Crystal record: NbTa2ReTe8 (P3m1)

NbTa2ReTe8 was modelled from NbW2ReS8 (P3m1; itself made from WS2 by substitution) by replacing W by Ta, then replacing S by Te.

Method
VASP relaxed the cell in rev-vdW-DF2, with PBE PAW potentials (Nb_sv, Te, Ta_pv, Re), a 450 eV cutoff, Gaussian smearing of 0.1 eV.

A machine-learned potential finds that this structure, once disturbed, distorts and gains at least 17 meV per atom.

Structure
data_NbTa2ReTe8
_symmetry_space_group_name_H-M 'P3m1'
_symmetry_Int_Tables_number 156
_cell_length_a 3.666
_cell_length_b 3.666
_cell_length_c 27.284
_cell_angle_alpha 90
_cell_angle_beta 90
_cell_angle_gamma 120
loop_
_atom_site_label
_atom_site_fract_x
_atom_site_fract_y
_atom_site_fract_z
Te1 0.3333 0.6667 0.3118
Te2 0.6667 0.3333 0.0574
Te3 0.3333 0.6667 0.4462
Te4 0.6667 0.3333 0.1921
Te5 0.3333 0.6667 0.8036
Te6 0.6667 0.3333 0.5635
Te7 0.3333 0.6667 0.9382
Te8 0.6667 0.3333 0.6874
Nb1 0.6667 0.3333 0.8709
Ta1 0.3333 0.6667 0.1247
Ta2 0.6667 0.3333 0.379
Re1 0.3333 0.6667 0.6254

Properties
Formation energy (eV/atom): rev-vdW-DF2 gives −0.218
Volume per atom (Å³): rev-vdW-DF2 gives 26.46

It has no band gap in rev-vdW-DF2, and the states at the Fermi level are mainly Ta d, Re d and Te p. Local-orbital optB88-vdW in the program CP2K disagrees on the volume per atom, giving 28.48 Å³.